Relaxed structures: ScRh6C2S2

Biaxial strain was applied to ScRh6C2S2 in the (100) plane. Positive strain is tensile. Indices refer to the conventional cell of the ordered crystal (Pm). The atoms and the rest of the lattice relaxed, so that the only stress is the imposed one.

ScRh6C2S2 (Pm), relaxed in PBEsol (VASP):
{"group": "Pm", "cell": {"a": 6.716, "b": 3.245, "c": 7.084, "beta": 111.68}, "sites": [["C", "1b", 0.2742, 0.5, 0.0597], ["C", "1b", 0.8221, 0.5, 0.7181], ["Rh", "1a", 0.4586, 0, 0.1251], ["Rh", "1a", 0.6673, 0, 0.5754], ["Rh", "1a", 0.9782, 0, 0.4047], ["Rh", "1b", 0.1295, 0.5, 0.7618], ["Rh", "1b", 0.2883, 0.5, 0.34], ["Rh", "1b", 0.6174, 0.5, 0.8693], ["S", "1a", 0.3345, 0, 0.6016], ["S", "1b", 0.7757, 0.5, 0.204], ["Sc", "1a", 0.9876, 0, 0.007]]}

ScRh6C2S2 (Pm), +1% biaxial strain in the (100) plane, relaxed in PBEsol (VASP):
{"group": "Pm", "cell": {"a": 6.646, "b": 3.275, "c": 7.162, "beta": 112.19}, "sites": [["C", "1b", 0.2775, 0.5, 0.0592], ["C", "1b", 0.818, 0.5, 0.7216], ["Rh", "1a", 0.4658, 0, 0.1319], ["Rh", "1a", 0.6683, 0, 0.5796], ["Rh", "1a", 0.9762, 0, 0.4005], ["Rh", "1b", 0.1258, 0.5, 0.762], ["Rh", "1b", 0.2897, 0.5, 0.3372], ["Rh", "1b", 0.6099, 0.5, 0.867], ["S", "1a", 0.3323, 0, 0.6007], ["S", "1b", 0.7788, 0.5, 0.199], ["Sc", "1a", 0.9909, 0, 0.0079]]}

ScRh6C2S2 (Pm), +2% biaxial strain in the (100) plane, relaxed in PBEsol (VASP):
{"group": "Pm", "cell": {"a": 6.516, "b": 3.307, "c": 7.234, "beta": 111.96}, "sites": [["C", "1b", 0.2837, 0.5, 0.0546], ["C", "1b", 0.8118, 0.5, 0.7259], ["Rh", "1a", 0.48, 0, 0.1421], ["Rh", "1a", 0.6656, 0, 0.5855], ["Rh", "1a", 0.9721, 0, 0.3955], ["Rh", "1b", 0.1206, 0.5, 0.7577], ["Rh", "1b", 0.2885, 0.5, 0.3289], ["Rh", "1b", 0.6007, 0.5, 0.8688], ["S", "1a", 0.3257, 0, 0.6048], ["S", "1b", 0.787, 0.5, 0.1949], ["Sc", "1a", 0.9975, 0, 0.0079]]}

ScRh6C2S2 (Pm), +3% biaxial strain in the (100) plane, relaxed in PBEsol (VASP):
{"group": "Pm", "cell": {"a": 6.376, "b": 3.34, "c": 7.305, "beta": 111.78}, "sites": [["C", "1b", 0.2911, 0.5, 0.0478], ["C", "1b", 0.8037, 0.5, 0.7257], ["Rh", "1a", 0.4916, 0, 0.1463], ["Rh", "1a", 0.6556, 0, 0.5875], ["Rh", "1a", 0.9755, 0, 0.3975], ["Rh", "1b", 0.1155, 0.5, 0.7501], ["Rh", "1b", 0.279, 0.5, 0.3121], ["Rh", "1b", 0.5959, 0.5, 0.8737], ["S", "1a", 0.3203, 0, 0.6254], ["S", "1b", 0.8037, 0.5, 0.196], ["Sc", "1a", 0.0016, 0, 0.0048]]}

ScRh6C2S2 (Pm), +3% biaxial strain in the (100) plane, other dimensions held, relaxed in PBEsol (VASP):
{"group": "Pm", "cell": {"a": 6.745, "b": 3.34, "c": 7.304, "beta": 112.32}, "sites": [["C", "1b", 0.2759, 0.5, 0.0602], ["C", "1b", 0.8183, 0.5, 0.7281], ["Rh", "1a", 0.4559, 0, 0.1233], ["Rh", "1a", 0.6748, 0, 0.5887], ["Rh", "1a", 0.9769, 0, 0.3935], ["Rh", "1b", 0.1215, 0.5, 0.7694], ["Rh", "1b", 0.2942, 0.5, 0.3366], ["Rh", "1b", 0.6169, 0.5, 0.8711], ["S", "1a", 0.3334, 0, 0.5871], ["S", "1b", 0.7762, 0.5, 0.1996], ["Sc", "1a", 0.9893, 0, 0.0092]]}
